Relaxed structures: TiRhAl5

In TiRhAl5, one Rh atom in 4 was replaced by Co, Ni or Ir. All runs used one cell of 28 atoms, in which the atoms and the lattice relaxed.

TiRhAl5 (P4/mmm), relaxed in r2SCAN+SOC:
{"group": "P4/mmm", "cell": {"a": 4.119, "c": 6.589}, "sites": [["Al", "1c", 0.5, 0.5, 0], ["Al", "4i", 0, 0.5, 0.2895], ["Rh", "1b", 0, 0, 0.5], ["Ti", "1a", 0, 0, 0]]}

TiRhAl5 (P4/mmm), relaxed in HSE06:
{"group": "P4/mmm", "cell": {"a": 4.11, "c": 6.595}, "sites": [["Al", "1c", 0.5, 0.5, 0], ["Al", "4i", 0, 0.5, 0.2903], ["Rh", "1b", 0, 0, 0.5], ["Ti", "1a", 0, 0, 0]]}

Co substituting for Rh in TiRhAl5 (P4/mmm), 1 in 4, relaxed in r2SCAN:
{"group": "I4/mmm", "cell": {"a": 8.198, "c": 13.126}, "sites": [["Al", "8f", 0.25, 0.25, 0.25], ["Al", "16n", 0, 0.2442, 0.1023], ["Al", "16n", 0, 0.2504, 0.3945], ["Co", "2a", 0, 0, 0], ["Rh", "2b", 0, 0, 0.5], ["Rh", "4c", 0, 0.5, 0], ["Ti", "4d", 0, 0.5, 0.25], ["Ti", "4e", 0, 0, 0.25]]}

Co substituting for Rh in TiRhAl5 (P4/mmm), 1 in 4, relaxed in PBEsol:
{"group": "I4/mmm", "cell": {"a": 8.178, "c": 13.111}, "sites": [["Al", "8f", 0.25, 0.25, 0.25], ["Al", "16n", 0, 0.2442, 0.1025], ["Al", "16n", 0, 0.2504, 0.3943], ["Co", "2a", 0, 0, 0], ["Rh", "2b", 0, 0, 0.5], ["Rh", "4c", 0, 0.5, 0], ["Ti", "4d", 0, 0.5, 0.25], ["Ti", "4e", 0, 0, 0.25]]}

Co substituting for Rh in TiRhAl5 (P4/mmm), 1 in 4, relaxed in r2SCAN+SOC:
{"group": "I4/mmm", "cell": {"a": 8.197, "c": 13.128}, "sites": [["Al", "8f", 0.25, 0.25, 0.25], ["Al", "16n", 0, 0.2442, 0.1023], ["Al", "16n", 0, 0.2504, 0.3945], ["Co", "2a", 0, 0, 0], ["Rh", "2b", 0, 0, 0.5], ["Rh", "4c", 0, 0.5, 0], ["Ti", "4d", 0, 0.5, 0.25], ["Ti", "4e", 0, 0, 0.2499]]}

Co substituting for Rh in TiRhAl5 (P4/mmm), 1 in 4, relaxed in HSE06:
{"group": "I4/mmm", "cell": {"a": 8.177, "c": 13.138}, "sites": [["Al", "8f", 0.25, 0.25, 0.25], ["Al", "16n", 0, 0.244, 0.1018], ["Al", "16n", 0, 0.2505, 0.3948], ["Co", "2a", 0, 0, 0], ["Rh", "2b", 0, 0, 0.5], ["Rh", "4c", 0, 0.5, 0], ["Ti", "4d", 0, 0.5, 0.25], ["Ti", "4e", 0, 0, 0.2498]]}

Ni substituting for Rh in TiRhAl5 (P4/mmm), 1 in 4, relaxed in r2SCAN:
{"group": "I4/mmm", "cell": {"a": 8.212, "c": 13.115}, "sites": [["Al", "8f", 0.25, 0.25, 0.25], ["Al", "16n", 0, 0.2461, 0.1035], ["Al", "16n", 0, 0.2502, 0.3943], ["Ni", "2a", 0, 0, 0], ["Rh", "2b", 0, 0, 0.5], ["Rh", "4c", 0, 0.5, 0], ["Ti", "4d", 0, 0.5, 0.25], ["Ti", "4e", 0, 0, 0.2498]]}

Ni substituting for Rh in TiRhAl5 (P4/mmm), 1 in 4, relaxed in PBEsol:
{"group": "I4/mmm", "cell": {"a": 8.192, "c": 13.098}, "sites": [["Al", "8f", 0.25, 0.25, 0.25], ["Al", "16n", 0, 0.2461, 0.1037], ["Al", "16n", 0, 0.2503, 0.3941], ["Ni", "2a", 0, 0, 0], ["Rh", "2b", 0, 0, 0.5], ["Rh", "4c", 0, 0.5, 0], ["Ti", "4d", 0, 0.5, 0.25], ["Ti", "4e", 0, 0, 0.2499]]}

Ni substituting for Rh in TiRhAl5 (P4/mmm), 1 in 4, relaxed in r2SCAN+SOC:
{"group": "I4/mmm", "cell": {"a": 8.21, "c": 13.118}, "sites": [["Al", "8f", 0.25, 0.25, 0.25], ["Al", "16n", 0, 0.2461, 0.1035], ["Al", "16n", 0, 0.2502, 0.3943], ["Ni", "2a", 0, 0, 0], ["Rh", "2b", 0, 0, 0.5], ["Rh", "4c", 0, 0.5, 0], ["Ti", "4d", 0, 0.5, 0.25], ["Ti", "4e", 0, 0, 0.2497]]}

Ni substituting for Rh in TiRhAl5 (P4/mmm), 1 in 4, relaxed in HSE06:
{"group": "I4/mmm", "cell": {"a": 8.193, "c": 13.133}, "sites": [["Al", "8f", 0.25, 0.25, 0.25], ["Al", "16n", 0, 0.2464, 0.1032], ["Al", "16n", 0, 0.2502, 0.3947], ["Ni", "2a", 0, 0, 0], ["Rh", "2b", 0, 0, 0.5], ["Rh", "4c", 0, 0.5, 0], ["Ti", "4d", 0, 0.5, 0.25], ["Ti", "4e", 0, 0, 0.2496]]}

Ir substituting for Rh in TiRhAl5 (P4/mmm), 1 in 4, relaxed in r2SCAN:
{"group": "I4/mmm", "cell": {"a": 8.251, "c": 13.173}, "sites": [["Al", "8f", 0.25, 0.25, 0.25], ["Al", "16n", 0, 0.2498, 0.3949], ["Al", "16n", 0, 0.251, 0.1053], ["Ir", "2a", 0, 0, 0], ["Rh", "2b", 0, 0, 0.5], ["Rh", "4c", 0, 0.5, 0], ["Ti", "4d", 0, 0.5, 0.25], ["Ti", "4e", 0, 0, 0.2501]]}

Ir substituting for Rh in TiRhAl5 (P4/mmm), 1 in 4, relaxed in PBEsol:
{"group": "I4/mmm", "cell": {"a": 8.231, "c": 13.155}, "sites": [["Al", "8f", 0.25, 0.25, 0.25], ["Al", "16n", 0, 0.2497, 0.3947], ["Al", "16n", 0, 0.2511, 0.1056], ["Ir", "2a", 0, 0, 0], ["Rh", "2b", 0, 0, 0.5], ["Rh", "4c", 0, 0.5, 0], ["Ti", "4d", 0, 0.5, 0.25], ["Ti", "4e", 0, 0, 0.2501]]}

Ir substituting for Rh in TiRhAl5 (P4/mmm), 1 in 4, relaxed in r2SCAN+SOC:
{"group": "I4/mmm", "cell": {"a": 8.248, "c": 13.178}, "sites": [["Al", "8f", 0.25, 0.25, 0.25], ["Al", "16n", 0, 0.2497, 0.3949], ["Al", "16n", 0, 0.2509, 0.1052], ["Ir", "2a", 0, 0, 0], ["Rh", "2b", 0, 0, 0.5], ["Rh", "4c", 0, 0.5, 0], ["Ti", "4d", 0, 0.5, 0.25], ["Ti", "4e", 0, 0, 0.2502]]}

Ir substituting for Rh in TiRhAl5 (P4/mmm), 1 in 4, relaxed in HSE06:
{"group": "I4/mmm", "cell": {"a": 8.233, "c": 13.19}, "sites": [["Al", "8f", 0.25, 0.25, 0.25], ["Al", "16n", 0, 0.2497, 0.3953], ["Al", "16n", 0, 0.2511, 0.1049], ["Ir", "2a", 0, 0, 0], ["Rh", "2b", 0, 0, 0.5], ["Rh", "4c", 0, 0.5, 0], ["Ti", "4d", 0, 0.5, 0.25], ["Ti", "4e", 0, 0, 0.2502]]}
